Computed properties of Ru5Ni3Ge4 (Pmm2)

This crystal was derived from Co5Ni3Ge4 (Pmm2; itself made from Co2Ge by substitution) by replacing Co by Ru.

PBEsol: plane-wave DFT, gave the structure
SevenNet-l3i5: machine-learned potential, relaxed for itself

Computing times, on virtual CPUs of a shared Intel Xeon (Granite Rapids) server
Method | k-points | One run
PBEsol | 8×6×5 | 75 s on 4 CPUs
r2SCAN | 8×6×5 | 4.7 min on 1 CPU
SevenNet-l3i5 | n/a | 1.1 s on 1 CPU
One run is the wall time to compute the 12-atom cell from scratch, at fixed geometry with those k-points, plus any analysis of its bands, orbitals and charges, which differs between methods.

A machine-learned potential finds that this structure, once disturbed, distorts and gains at least 70 meV per atom. The density of states is a broadened average over interpolated bands, and can be 20% or more from the value at the Fermi level itself. The properties listed below are for a state with no moment on Ni.

The crystal is orthorhombic, Pmm2 (No. 25), with a = 3.908 Å, b = 5.018 Å, c = 7.987 Å. Its sites are Ru 1a (0, 0, 0.294), 1d (1/2, 1/2, 0.190), 2h (1/2, 0.249, 0.507), 1b (0, 1/2, 0.699); Ni 2g (0, 0.248, 0.993), 1c (1/2, 0, 0.814); Ge 1c (1/2, 0, 0.111), 1b (0, 1/2, 0.374), 1a (0, 0, 0.640), 1d (1/2, 1/2, 0.878).

At 0 K, SevenNet-l3i5 finds it unstable, with imaginary vibration at the zone centre (down to 25i cm⁻¹).

Property | Method and value
Formation energy (eV/atom) | PBEsol gives −0.095, SevenNet-l3i5 gives −0.167
Volume per atom (Å³) | PBEsol gives 13.05, SevenNet-l3i5 gives 13.45
Density of states within 0.4 eV of E_F (states/eV per atom) | PBEsol gives 0.91

It has no band gap in PBEsol, and the states at the Fermi level are mainly Ru d and Ni d.